Trigonal BeCdZn2S4 from first principles

This crystal was built from MgCdZn2S4 (P3m1; itself made from ZnS by substitution) by replacing Mg by Be.

How was it computed?
We optimised the atoms and lattice with plane-wave PBEsol in our DFT code, keeping the symmetry. We then ran the hybrid HSE06@PBE (GPAW) on the result. For comparison we relaxed it with the machine-learned potential PET-OMAD-S.

Computing times, on virtual CPUs of a shared Intel Xeon (Granite Rapids) server
Method | k-points | One run
PBEsol (our DFT code) | 8×8×2 | 31 s on 1 CPU
HSE06@PBE (GPAW) | 5×5×1 | not given
PET-OMAD-S | n/a | under 1 s on 1 CPU
One run is the wall time to compute the 8-atom cell from scratch, at fixed geometry with those k-points, plus any analysis of its bands, orbitals and charges, which differs between methods.

The formation energy's elemental references include the S8 molecule.

What does the calculation predict?
Property | Method and value
Band gap (eV) | PBEsol gives 1.72, HSE06@PBE gives 2.86
Formation energy (eV/atom) | PBEsol gives −0.782, PET-OMAD-S gives −0.781
Volume per atom (Å³) | PBEsol gives 19.18, PET-OMAD-S gives 19.21
Bulk modulus (GPa) | PBEsol gives 75, PET-OMAD-S gives 73
Harmonic-mean electron mass (m_e) | PBEsol gives 0.201
Harmonic-mean hole mass (m_e) | PBEsol gives 0.55

In PBEsol the gap is direct; the valence edge is mainly S p; the conduction edge is mainly S s and Zn s.

What is known of its stability?
At 0 K, PBEsol finds no imaginary vibration at the zone centre.

Where are the atoms?
The crystal is trigonal (P3m1). Its primitive cell in fractional coordinates:
a, b, c = 3.759, 3.759, 12.538 Å; α, β, γ = 90°, 90°, 120°
Be 0 0 0.0021
S 0.6667 0.3333 0.9544
S 0.3333 0.6667 0.4143
S 0 0 0.7043
S 0 0 0.1675
Zn 0.6667 0.3333 0.7698
Zn 0.3333 0.6667 0.2313
Cd 0 0 0.5062

Be has 4 S at 2.07 to 2.25 Å; Zn has 4 S at 2.29 to 2.32 Å; Cd has 4 S at 2.46 to 2.48 Å.